Sc4Bi2O (I4/mmm)

The starting structure is a calculated one from the Alexandria database (agm001079185).

Structure relaxed by PBEsol in a DFT program. Also run on that structure: the hybrid HSE06. Relaxed separately: the machine-learned potential MACE-MPA-0 and r2SCAN.

Computing times, on virtual CPUs of a shared AMD EPYC server
Method | k-points | One run
PBEsol | 8×8×8 | 30 s on 1 CPU
r2SCAN | 8×8×8 | 26 s on 1 CPU
HSE06 | 8×8×8 | 76 s on 8 CPUs
HISS | 8×8×8 | 46 s on 8 CPUs
MACE-MPA-0 | n/a | under 1 s on 1 CPU
One run is the wall time to compute the 7-atom cell from scratch, at fixed geometry with those k-points, plus any analysis of its bands, orbitals and charges, which differs between methods.

HSE06 tends to make a metal's bands too wide and its moments too large, so a GGA is often nearer to measurement. The density of states is a broadened average over interpolated bands, and can be 20% or more from the value at the Fermi level itself.

{"space_group": "I4/mmm (No. 139)", "abc_angstrom": [4.281, 4.281, 15.405], "angles": [90, 90, 90], "sites": [["O", "2a", 0, 0, 0], ["Sc", "4c", 0, 0.5, 0], ["Sc", "4e", 0, 0, 0.1623], ["Bi", "4e", 0, 0, 0.3552]]}

Property | Method and value
Formation energy (eV/atom) | PBEsol gives −1.316, MACE-MPA-0 gives −1.264, r2SCAN gives −1.376
Volume per atom (Å³) | PBEsol gives 20.17, MACE-MPA-0 gives 21.04, r2SCAN gives 21.11
Bulk modulus (GPa) | PBEsol gives 88, MACE-MPA-0 gives 70, r2SCAN gives 80
Density of states at E_F (states/eV per atom) | PBEsol gives 0.79, HSE06 gives 0.53, r2SCAN gives 0.54
Shear modulus (GPa) | PBEsol gives 30, MACE-MPA-0 gives 23, r2SCAN gives 40
Debye temperature from elasticity (K) | PBEsol gives 250, MACE-MPA-0 gives 220, r2SCAN gives 288
Highest phonon at Γ (cm⁻¹) | PBEsol gives 474, MACE-MPA-0 gives 400, r2SCAN gives 518

It has no band gap in PBEsol, and the states at the Fermi level are mainly Sc d. It has none in HSE06 or HISS either.

At 0 K, PBEsol finds no imaginary vibration at the zone centre.